Relaxed structures: WSiC2

The amount of Bi in WSiC2 was varied, by putting it in place of one Si atom in cells of 32 and 16 atoms. In each cell the atoms and the lattice relaxed.

Bi substituting for Si in WSiC2 (P63mc), 12.5% Bi, relaxed in PBE (GPAW):
{"group": "P3m1", "cell": {"a": 6.285, "c": 11.429}, "sites": [["Bi", "1a", 0, 0, 0.3312], ["C", "1a", 0, 0, 0.5429], ["C", "1a", 0, 0, 0.9809], ["C", "1b", "1/3", "2/3", 0.2554], ["C", "1c", "2/3", "1/3", 0.7604], ["C", "3d", 0.0066, 0.5033, 0.9832], ["C", "3d", 0.1669, 0.3338, 0.7629], ["C", "3d", 0.367, 0.1835, 0.2429], ["C", "3d", 0.5041, 0.0082, 0.4775], ["Si", "1a", 0, 0, 0.8132], ["Si", "3d", 0.0005, 0.5003, 0.3085], ["Si", "3d", 0.5006, 0.0011, 0.8089], ["W", "1b", "1/3", "2/3", 0.0664], ["W", "1c", "2/3", "1/3", 0.5683], ["W", "3d", 0.1804, 0.3609, 0.5762], ["W", "3d", 0.337, 0.1685, 0.0643]]}

Bi substituting for Si in WSiC2 (P63mc), 25% Bi, relaxed in PBE (GPAW):
16
Lattice="1.5838 -2.7432 0 -3.1676 0 0 0 0 -23.9658" pbc="T T T"
C 0 0 -23.27
Si 0 0 -21.336
C -1.584 -0.914 -20.755
W -1.584 -0.914 -18.624
C 0 0 -17.723
Si 0 0 -15.747
C 0 -1.829 -15.183
W 0 -1.829 -13.052
C 0 0 -12.125
Si 0 0 -10.181
C -1.584 -0.914 -9.606
W -1.584 -0.914 -7.469
C 0 0 -6.647
Bi 0 0 -3.601
C 0 -1.829 -2.129
W 0 -1.829 -0.222
